Magnetic moments of SrTlV2F11 (I4/m)

The starting structure is that of LiBaZr2F11 (I4/m), with Zr replaced by V, Li replaced by Tl, and Ba replaced by Sr.

VASP relaxed the atoms and the lattice in PBE+U, with PBE PAW potentials (F, V_pv, Sr_sv, Tl_d), a 520 eV cutoff, Gaussian smearing of 0.05 eV, U = 3.25 eV on V d and 4×4×4 k-points along the computed cell's own vectors. r2SCAN was run once at that geometry, with no U, from the same starting spins. The spins are collinear and spin–orbit coupling is left out, so no moment has an orbital part. An atom's moment is the part within a sphere round it, so the atoms' moments needn't add up to the cell's. In a test, such moments on V to Ni lay typically 0.2 to 0.4 μB from measured ordered moments. In a test, a search of spin orders like the one below ended with antiparallel spins for three in four known antiferromagnets, and with parallel ones for seven in eight ferromagnets.

Computing times, on virtual CPUs of a shared Intel Xeon server
Method | k-points | Work | Runs | Total CPU time
PBE+U (VASP) | 4×4×4 | 1 cell of 30 atoms, relaxed | 18 | 26 h
r2SCAN (VASP) | 4×4×4 | 1 cell of 30 atoms, fixed geometry | 1 | 6.2 h
A total includes any relaxation, mostly from another method's geometry, and further runs for band edges, spin states, other properties or references, whose cells and meshes can differ.

A machine-learned potential finds that the relaxed structure, once disturbed, distorts and gains about 22 meV per atom or more. The atoms moved far, or the cell changed much in shape, as it relaxed. So its bonds may not be those of the starting structure. The PBE+U formation energy is against the pure elements, each relaxed by the same method but with no U on V. It includes the fitted corrections of Wang et al. (2021) that the Materials Project uses: −0.462 eV for each F and −1.700 eV for each V. In a test on known compounds, such values lay typically 0.05 eV per atom from measured enthalpies, and over 0.18 in one case of ten. It doesn't show whether the crystal is stable against other compounds.

The crystal is tetragonal (I4/m). Its 30-atom cell in JSON:
{"lattice_angstrom": [[-3.9457, 3.9457, 7.196], [3.9457, -3.9457, 7.196], [3.9457, 3.9457, -7.196]], "species": ["F", "F", "F", "F", "F", "F", "F", "F", "F", "F", "F", "F", "F", "F", "F", "F", "F", "F", "F", "F", "F", "F", "V", "V", "V", "V", "Sr", "Sr", "Tl", "Tl"], "fractional": [[0.7905, 0.5096, 0.1423], [0.8115, 0.8775, 0.689], [0.9938, 0.8157, 0.5633], [0.1843, 0.7476, 0.1781], [0.5096, 0.3674, 0.7192], [0.6482, 0.7905, 0.2808], [0.4305, 0.9938, 0.1781], [0.6326, 0.3518, 0.1423], [0.5695, 0.0062, 0.8219], [0.1225, 0.8115, 0.934], [0.5, 0.0, 0.5], [0.8775, 0.1885, 0.066], [0.0062, 0.1843, 0.4367], [0.4904, 0.6326, 0.2808], [0.3674, 0.6482, 0.8577], [0.2095, 0.4904, 0.8577], [0.3518, 0.2095, 0.7192], [0.8157, 0.2524, 0.8219], [0.0, 0.5, 0.5], [0.7476, 0.5695, 0.5633], [0.1885, 0.1225, 0.311], [0.2524, 0.4305, 0.4367], [0.6324, 0.2244, 0.8568], [0.7756, 0.6324, 0.4081], [0.3676, 0.7756, 0.1432], [0.2244, 0.3676, 0.5919], [0.1211, 0.1211, 0.0], [0.8789, 0.8789, 0.0], [0.75, 0.25, 0.5], [0.25, 0.75, 0.5]]}

Spin moments in μB, in the same order of atoms:
PBE+U: −0.02 0.00 −0.02 0.02 0.00 0.00 0.02 −0.02 −0.02 0.01 0.00 −0.01 0.02 0.00 0.02 0.02 0.00 −0.02 0.00 −0.02 0.00 0.02 1.05 1.05 −1.05 −1.05 0.00 0.00 0.00 0.00
r2SCAN: −0.02 0.00 −0.02 0.02 0.00 0.00 0.02 −0.02 −0.02 0.00 0.00 0.00 0.02 0.00 0.02 0.02 0.00 −0.02 0.00 −0.02 0.00 0.02 1.04 1.04 −1.04 −1.04 0.00 0.00 0.00 0.00

Net spin moment of the 30-atom cell: PBE+U gives 0.00 μB, r2SCAN gives 0.00 μB
Formation energy: PBE+U gives −2.987 eV/atom
Volume: PBE+U gives 14.94 Å³ per atom

In PBE+U the state given has antiparallel spins that cancel, and a gap at the computed k-points. Its spins started with sizes of 3 μB on V. The crystal was first relaxed from a start with parallel spins, and two other patterns of signs were then tried at that geometry. The lower lay 1 meV per atom of V below the first state, so it was relaxed in its turn and is the one given. The first had parallel spins, with a net moment of 4.00 μB for this cell. So small a difference leaves the true order open. The relaxation kept the symmetry of the atoms and their starting spins. Any distortions of under 0.02 Å were then averaged out.